Relaxed structures: YNb2Ru3

In YNb2Ru3, every Nb atom was replaced by Ti or V. Each began in the structure of YNb2Ru3, and the atoms and the lattice relaxed within its symmetry.

YNb2Ru3 (P4/mmm), relaxed in PBEsol (GPAW):
{"group": "P4/mmm", "cell": {"a": 3.141, "c": 10.145}, "sites": [["Nb", "2g", 0, 0, 0.3407], ["Ru", "1d", 0.5, 0.5, 0.5], ["Ru", "2h", 0.5, 0.5, 0.1995], ["Y", "1a", 0, 0, 0]]}

YTi2Ru3 (P4/mmm), relaxed in PBEsol (GPAW):
{"group": "P4/mmm", "cell": {"a": 3.115, "c": 9.67}, "sites": [["Ru", "1d", 0.5, 0.5, 0.5], ["Ru", "2h", 0.5, 0.5, 0.1952], ["Ti", "2g", 0, 0, 0.3416], ["Y", "1a", 0, 0, 0]]}

YV2Ru3 (P4/mmm), relaxed in PBEsol (GPAW):
{"group": "P4/mmm", "cell": {"a": 3.001, "c": 10.073}, "sites": [["Ru", "1d", 0.5, 0.5, 0.5], ["Ru", "2h", 0.5, 0.5, 0.2149], ["V", "2g", 0, 0, 0.3461], ["Y", "1a", 0, 0, 0]]}

YV2Ru3 (P4/mmm), held on the lattice of YNb2Ru3, relaxed in r2SCAN (VASP):
{"group": "P4/mmm", "cell": {"a": 3.165, "c": 10.352}, "sites": [["Ru", "1d", 0.5, 0.5, 0.5], ["Ru", "2h", 0.5, 0.5, 0.2239], ["V", "2g", 0, 0, 0.3475], ["Y", "1a", 0, 0, 0]]}

YV2Ru3 (P4/mmm), held on the lattice of YNb2Ru3, relaxed in PBEsol (GPAW):
{"group": "P4/mmm", "cell": {"a": 3.141, "c": 10.145}, "sites": [["Ru", "1d", 0.5, 0.5, 0.5], ["Ru", "2h", 0.5, 0.5, 0.2199], ["V", "2g", 0, 0, 0.3468], ["Y", "1a", 0, 0, 0]]}
